Relaxed structures: BaMoO3

In BaMoO3, one O atom in 24 was replaced by As or Br. All runs used one cell of 40 atoms, in which the atoms and the lattice relaxed.

As substituting for O in BaMoO3 (Pm-3m), 1 in 24, relaxed in r2SCAN (doubtful: the cell's symmetry or starting geometry may have kept it from a lower structure):
{"group": "P4/mmm", "cell": {"a": 8.084, "c": 8.382}, "sites": [["As", "1a", 0, 0, 0], ["Ba", "4j", 0.2627, 0.2627, 0], ["Ba", "4k", 0.2519, 0.2519, 0.5], ["Mo", "2g", 0, 0, 0.2667], ["Mo", "2h", 0.5, 0.5, 0.2546], ["Mo", "4i", 0, 0.5, 0.2531], ["O", "1b", 0, 0, 0.5], ["O", "1c", 0.5, 0.5, 0], ["O", "1d", 0.5, 0.5, 0.5], ["O", "2e", 0, 0.5, 0.5], ["O", "2f", 0, 0.5, 0], ["O", "8s", 0, 0.2558, 0.2656], ["O", "8t", 0.2507, 0.5, 0.2512]]}

As substituting for O in BaMoO3 (Pm-3m), 1 in 24, relaxed in PBEsol (doubtful: the cell's symmetry or starting geometry may have kept it from a lower structure):
{"group": "P4/mmm", "cell": {"a": 8.026, "c": 8.314}, "sites": [["As", "1a", 0, 0, 0], ["Ba", "4j", 0.2624, 0.2624, 0], ["Ba", "4k", 0.2522, 0.2522, 0.5], ["Mo", "2g", 0, 0, 0.268], ["Mo", "2h", 0.5, 0.5, 0.2536], ["Mo", "4i", 0, 0.5, 0.2526], ["O", "1b", 0, 0, 0.5], ["O", "1c", 0.5, 0.5, 0], ["O", "1d", 0.5, 0.5, 0.5], ["O", "2e", 0, 0.5, 0.5], ["O", "2f", 0, 0.5, 0], ["O", "8s", 0, 0.2546, 0.266], ["O", "8t", 0.2503, 0.5, 0.2506]]}

Br substituting for O in BaMoO3 (Pm-3m), 1 in 24, relaxed in r2SCAN (doubtful: the cell's symmetry or starting geometry may have kept it from a lower structure):
{"group": "P4/mmm", "cell": {"a": 8.077, "c": 8.429}, "sites": [["Ba", "4j", 0.2655, 0.2655, 0], ["Ba", "4k", 0.2552, 0.2552, 0.5], ["Br", "1a", 0, 0, 0], ["Mo", "2g", 0, 0, 0.2809], ["Mo", "2h", 0.5, 0.5, 0.2548], ["Mo", "4i", 0, 0.5, 0.2524], ["O", "1b", 0, 0, 0.5], ["O", "1c", 0.5, 0.5, 0], ["O", "1d", 0.5, 0.5, 0.5], ["O", "2e", 0, 0.5, 0.5], ["O", "2f", 0, 0.5, 0], ["O", "8s", 0, 0.2521, 0.2634], ["O", "8t", 0.2503, 0.5, 0.2509]]}

Br substituting for O in BaMoO3 (Pm-3m), 1 in 24, relaxed in PBEsol (doubtful: the cell's symmetry or starting geometry may have kept it from a lower structure):
{"group": "P4/mmm", "cell": {"a": 8.021, "c": 8.353}, "sites": [["Ba", "4j", 0.2653, 0.2653, 0], ["Ba", "4k", 0.2551, 0.2551, 0.5], ["Br", "1a", 0, 0, 0], ["Mo", "2g", 0, 0, 0.28], ["Mo", "2h", 0.5, 0.5, 0.2541], ["Mo", "4i", 0, 0.5, 0.2519], ["O", "1b", 0, 0, 0.5], ["O", "1c", 0.5, 0.5, 0], ["O", "1d", 0.5, 0.5, 0.5], ["O", "2e", 0, 0.5, 0.5], ["O", "2f", 0, 0.5, 0], ["O", "8s", 0, 0.2517, 0.263], ["O", "8t", 0.2501, 0.5, 0.2505]]}
